Relaxed structures: Si3Ge3N8

The amount of C in Si3Ge3N8 was varied, by putting it in place of one N atom (site 5 of 8) in cells of 28 and 14 atoms. In each cell the atoms and the lattice relaxed.

C substituting for N (site 5 of 8) in Si3Ge3N8 (Pm), 6.25% C, spin-polarized, relaxed in PBE (VASP):
28
Lattice="0 0 -6.0663 7.9087 -0.0287 0 -3.9294 -6.8564 3.0332" pbc="T T T"
N 2.525 -0.208 -5.308
N -2.595 -4.771 -3.793
Si 3.741 -4.058 -3.786
N 1.017 -2.322 -3.784
N 4.012 -2.341 -3.764
Si 5.617 -1.637 -3.756
Ge 2.527 -1.233 -3.787
Ge 1.464 -5.685 -2.275
Ge -1.674 -5.236 -2.275
N 0.017 -4.508 -2.275
N 2.954 -4.548 -2.275
Si 0.192 -2.768 -2.275
N 6.48 -2.079 -2.275
N 2.501 -0.205 -2.275
N 1.523 -6.742 -0.754
N -2.595 -4.771 -0.756
Si 3.741 -4.058 -0.764
N 1.017 -2.322 -0.766
N 4.012 -2.341 -0.785
Si 5.617 -1.637 -0.794
Ge 2.527 -1.233 -0.763
Ge 1.497 -5.691 0.758
Ge -1.667 -5.236 0.758
N 0.045 -4.551 0.758
N 2.956 -4.516 0.758
Si 0.255 -2.829 0.758
C 6.48 -2.119 0.758
N 1.523 -6.742 2.271

C substituting for N (site 5 of 8) in Si3Ge3N8 (Pm), 12.5% C, spin-polarized, relaxed in PBE (VASP):
14
Lattice="0 0 -3.0537 -7.9575 0.0432 0 3.9409 6.8554 0" pbc="T T T"
Ge -2.514 1.209 -2.29
Ge -5.681 1.664 -2.29
N -1.016 2.338 -2.29
N -3.971 2.356 -2.29
Si -3.768 4.085 -2.29
C 2.505 4.796 -2.29
N -1.504 6.686 -2.29
N -2.494 0.165 -0.763
N -6.604 2.146 -0.763
Si -0.238 2.825 -0.763
N -2.965 4.549 -0.763
N 0.004 4.547 -0.763
Si 1.608 5.265 -0.763
Ge -1.477 5.66 -0.763
